Sr2WO5 (C2/c)

The starting structure is a calculated one from the Alexandria database (agm005956570).

HSE06: hybrid DFT (our DFT code), gave the structure
r2SCAN: meta-GGA DFT (our DFT code), relaxed for itself
PET-OMAD-S: machine-learned potential, relaxed for itself
DSH: dielectric-dependent hybrid DFT (our DFT code), at the HSE06 geometry

Computing times, on virtual CPUs of a shared Intel Xeon server
Method | k-points | One run
HSE06 (our DFT code) | 3×3×2 | 2.7 min on 1 CPU
r2SCAN (our DFT code) | 6×6×4 | 3.6 min on 2 CPUs
r2SCAN (our DFT code, second run) | 6×6×4 | 1.9 min on 1 CPU
DSH (our DFT code) | 3×3×2 | 3.3 min on 1 CPU
PET-OMAD-S | n/a | under 1 s on 1 CPU
One run is the wall time to compute the 16-atom cell from scratch, at fixed geometry with those k-points, plus any analysis of its bands, orbitals and charges, which differs between methods. One run of DSH (our DFT code) leaves out the run for its permittivity. Semilocal runs correct the energies, forces and stresses of HSE06 (our DFT code) for a coarse k-mesh, and a single run's time leaves them out.

Spin-orbit coupling is left out of the properties listed below, though the crystal holds W. DSH is the doubly screened hybrid on PBE, with full exact exchange at short range, a share 1/ε∞ at long range, and a range that follows from the valence electrons' density. By the cell's electronic permittivity in r2SCAN, 1/ε∞ is 24.4%. The HSE06 k-mesh is coarse, which can put its gap about 0.05 eV off.

data_Sr2WO5
_symmetry_space_group_name_H-M 'C2/c'
_symmetry_Int_Tables_number 15
_cell_length_a 11.377
_cell_length_b 5.699
_cell_length_c 7.707
_cell_angle_alpha 90
_cell_angle_beta 109.71
_cell_angle_gamma 90
loop_
_atom_site_label
_atom_site_fract_x
_atom_site_fract_y
_atom_site_fract_z
O1 0 0.0521 0.25
O2 0.1267 0.2342 0.5822
O3 0.1281 0.2266 0.0449
Sr1 0.1742 0.4819 0.337
W1 0 0 0

Sr has 6 O at 2.46 to 2.58 Å; W has 6 O at 1.89 to 1.95 Å.

Property | Method and value
Band gap (eV) | HSE06 gives 3.84, r2SCAN gives 2.86, DSH gives 5.10
Formation energy (eV/atom) | HSE06 gives −2.703, r2SCAN gives −2.909
Volume per atom (Å³) | HSE06 gives 14.70, r2SCAN gives 14.65, PET-OMAD-S gives 14.46
Bulk modulus (GPa) | PET-OMAD-S gives 88
Harmonic-mean electron mass (m_e) | r2SCAN gives 0.921
Harmonic-mean hole mass (m_e) | r2SCAN gives 1.96

In HSE06 the gap is indirect. Local-orbital LDA in the program SIESTA disagrees on the bulk modulus, giving 113 GPa.

A sample of this composition has been made, with a cell that fits Pna21 (Jantz et al., 2017).

At 0 K, HSE06 finds it unstable, with imaginary vibration at the zone centre (down to 195i cm⁻¹). GAM in the program VASP relaxes the crystal into a higher symmetry, or very nearly so.